Relaxed structures: Ga3Al2PAs4

Films of Ga3Al2PAs4 with (11-20) faces were cut to different thicknesses. Each has the bulk's composition, and bare surfaces. Indices refer to the conventional cell of the ordered crystal (R3m). The in-plane lattice was held at the bulk's, and all atoms relaxed.

Ga3Al2PAs4 (R3m), relaxed in PBE (VASP):
{"group": "R3m", "cell": {"a": 4.027, "c": 49.297}, "sites": [["Al", "3a", 0, 0, 0.0015], ["Al", "3a", 0, 0, 0.1999], ["As", "3a", 0, 0, 0.2503], ["As", "3a", 0, 0, 0.4488], ["As", "3a", 0, 0, 0.6513], ["As", "3a", 0, 0, 0.8498], ["Ga", "3a", 0, 0, 0.3984], ["Ga", "3a", 0, 0, 0.6009], ["Ga", "3a", 0, 0, 0.7993], ["P", "3a", 0, 0, 0.0499]]}

The (11-20) surface of Ga3Al2PAs4 (R3m), 4.0 Å film, relaxed in PBE (VASP):
20
Lattice="16.596 0 0 -0.9773 6.9069 0 0 0 15.0137" pbc="T T F"
As 10.895 0.256 6.227
As 4.056 1.542 6.224
As 6.973 4.354 6.227
As 0.137 5.647 6.231
P 13.835 2.94 6.434
Ga 13.06 0.866 7.23
Al 6.183 2.254 7.244
Ga 9.13 5.041 7.208
Ga 2.291 6.33 7.22
Al 15.928 3.576 7.283
Al 16.416 0.123 7.73
Ga 9.619 1.588 7.806
Ga 2.78 2.877 7.793
Ga 12.571 4.32 7.784
Al 5.694 5.708 7.77
P 13.346 6.394 8.58
As 7.461 0.901 8.787
As 0.626 2.194 8.783
As 10.406 3.709 8.787
As 3.567 4.995 8.79

The (11-20) surface of Ga3Al2PAs4 (R3m), 6.0 Å film, relaxed in PBE (VASP):
30
Lattice="16.596 0 0 -0.9773 6.9069 0 0 0 17.0274" pbc="T T F"
As 10.781 0.388 6.235
As 3.878 1.745 6.233
As 6.818 4.515 6.249
As -0.087 5.872 6.254
P 13.678 3.091 6.386
Ga 13.1 0.865 6.916
Al 6.197 2.231 6.884
Al 15.902 3.593 6.908
Ga 9.154 5.004 6.856
Ga 2.249 6.363 6.853
As 7.473 0.873 8.514
Ga 9.984 1.198 8.514
As 0.6 2.234 8.514
Ga 3.105 2.561 8.514
As 10.433 3.67 8.514
Ga 12.925 4.008 8.514
As 3.549 5.032 8.514
Al 6.043 5.31 8.514
P 13.319 6.424 8.514
Al -0.882 6.683 8.514
Ga 13.1 0.865 10.111
Al 6.197 2.231 10.143
Al 15.902 3.593 10.119
Ga 9.154 5.004 10.172
Ga 2.249 6.363 10.174
P 13.678 3.091 10.642
As 10.781 0.388 10.792
As 3.878 1.745 10.794
As 6.818 4.515 10.778
As -0.087 5.872 10.773

The (11-20) surface of Ga3Al2PAs4 (R3m), 8.1 Å film, relaxed in PBE (VASP):
40
Lattice="16.596 0 0 -0.9773 6.9069 0 0 0 19.0411" pbc="T T F"
As 10.79 0.391 6.207
As 3.858 1.75 6.205
As 6.834 4.513 6.207
As -0.079 5.863 6.212
P 13.667 3.093 6.429
Ga 9.125 5.051 6.945
Ga 2.214 6.403 6.939
Ga 13.055 0.893 7.04
Al 6.133 2.288 6.975
Al 15.862 3.644 7.024
Ga 9.886 1.285 8.366
Ga 3.017 2.639 8.387
Ga 12.85 4.074 8.449
Al 5.981 5.399 8.364
Al -0.933 6.758 8.37
As 7.411 0.934 8.562
As 0.546 2.28 8.585
As 10.379 3.721 8.579
As 3.514 5.078 8.55
P 13.29 6.464 8.568
As 10.868 0.268 10.462
As 4.003 1.624 10.491
P 13.778 3.01 10.473
As 6.922 4.388 10.479
As 0.058 5.734 10.456
Ga 13.339 0.621 10.592
Al 6.47 1.946 10.677
Al -0.445 3.305 10.671
Ga 9.397 4.738 10.675
Ga 2.528 6.092 10.654
Al 16.351 0.19 12.017
Ga 12.566 4.346 12.001
Ga 9.614 1.598 12.096
Ga 2.703 2.949 12.102
Al 5.644 5.741 12.066
P 13.179 6.547 12.612
As 7.323 1.06 12.834
As 0.41 2.409 12.829
As 10.301 3.844 12.834
As 3.369 5.204 12.836
